K2ZrWSe6 (P4/mmm)

This crystal was built from K2ZrWO6 (P4/mmm; itself made from KTaO3 by substitution) by replacing O by Se.

PBEsol: plane-wave DFT (Quantum ESPRESSO), gave the structure
PET-MAD-S 1.6: machine-learned potential, relaxed for itself

Computing times, on virtual CPUs of a shared server
Method | k-points | One run
PBEsol (Quantum ESPRESSO) | 6×6×3 | 2.5 min on 8 CPUs
r2SCAN (VASP) | 6×6×3 | not given
PET-MAD-S 1.6 | n/a | under 1 s on 1 CPU
One run is the wall time to compute the 10-atom cell from scratch, at fixed geometry with those k-points, plus any analysis of its bands, orbitals and charges, which differs between methods.

A machine-learned potential finds that this structure, once disturbed, distorts and gains at least 144 meV per atom. The density of states is a broadened average over interpolated bands, and can be 20% or more from the value at the Fermi level itself.

The crystal is tetragonal (P4/mmm). Its primitive cell in extended XYZ format, in Å:
10
Lattice="0 0 5.0999 -5.0999 0 0 0 -10.1337 0" pbc="T T T"
Se 0 0 2.55
Se -2.55 0 0
Se 0 -2.438 0
Se 0 -5.067 2.55
Se -2.55 -5.067 0
Se 0 -7.696 0
K -2.55 -2.544 2.55
K -2.55 -7.59 2.55
Zr 0 -5.067 0
W 0 0 0

Formation energy (eV/atom): PBEsol gives −0.703
Volume per atom (Å³): PBEsol gives 26.36, PET-MAD-S 1.6 gives 26.86
Bulk modulus (GPa): PET-MAD-S 1.6 gives 61
Density of states at E_F (states/eV per atom): PBEsol gives 0.48

It has no band gap in PBEsol, and the states at the Fermi level are mainly Se p.

At 0 K, PET-MAD-S 1.6 finds it unstable, with imaginary vibration at the zone centre (down to 114i cm⁻¹).